Crystal record: AgZnP (F-43m)

This crystal was derived from LiZnP (F-43m) by replacing Li by Ag.

r2SCAN: meta-GGA DFT (VASP), gave the structure
PBEsol: plane-wave DFT (VASP), relaxed for itself
PET-MAD-S 1.6: machine-learned potential, relaxed for itself
AM05: plane-wave DFT (Quantum ESPRESSO), relaxed for itself

Computing times, on virtual CPUs of a shared Intel Xeon server
Method | k-points | One run
r2SCAN (VASP) | 11×11×11 | not given
r2SCAN (GPAW) | 11×11×11 | 2.6 min on 2 CPUs
PBEsol (VASP) | 11×11×11 | not given
AM05 (Quantum ESPRESSO) | 11×11×11 | not given
HSE03 (VASP) | 6×6×6 | not given
PET-MAD-S 1.6 | n/a | under 1 s on 1 CPU
One run is the wall time to compute the 3-atom cell from scratch, at fixed geometry with those k-points, plus any analysis of its bands, orbitals and charges, which differs between methods.

A machine-learned potential finds that this structure, once disturbed, distorts and gains at least 88 meV per atom. The formation energy's elemental references include orthorhombic P. The density of states is a broadened average over interpolated bands, and can be 20% or more from the value at the Fermi level itself.

Property | r2SCAN | PBEsol | PET-MAD-S 1.6 | AM05
Formation energy (eV/atom) | 0.007 | 0.028 | −0.014 | n/a
Volume per atom (Å³) | 17.66 | 17.15 | 17.52 | 17.06
Density of states at E_F (states/eV per atom) | 0.04 | 0.09 | n/a | 0.09
Highest phonon at Γ (cm⁻¹) | n/a | 159 | 176 | n/a

It has no band gap in r2SCAN.

At 0 K, PBEsol finds almost no stiffness against one strain.

The crystal is cubic (F-43m). Its primitive cell in JSON:
{"lattice_angstrom": [[0.0, 2.9808, 2.9808], [2.9808, 0.0, 2.9808], [2.9808, 2.9808, 0.0]], "species": ["Ag", "P", "Zn"], "fractional": [[0.25, 0.25, 0.25], [0.0, 0.0, 0.0], [0.75, 0.75, 0.75]]}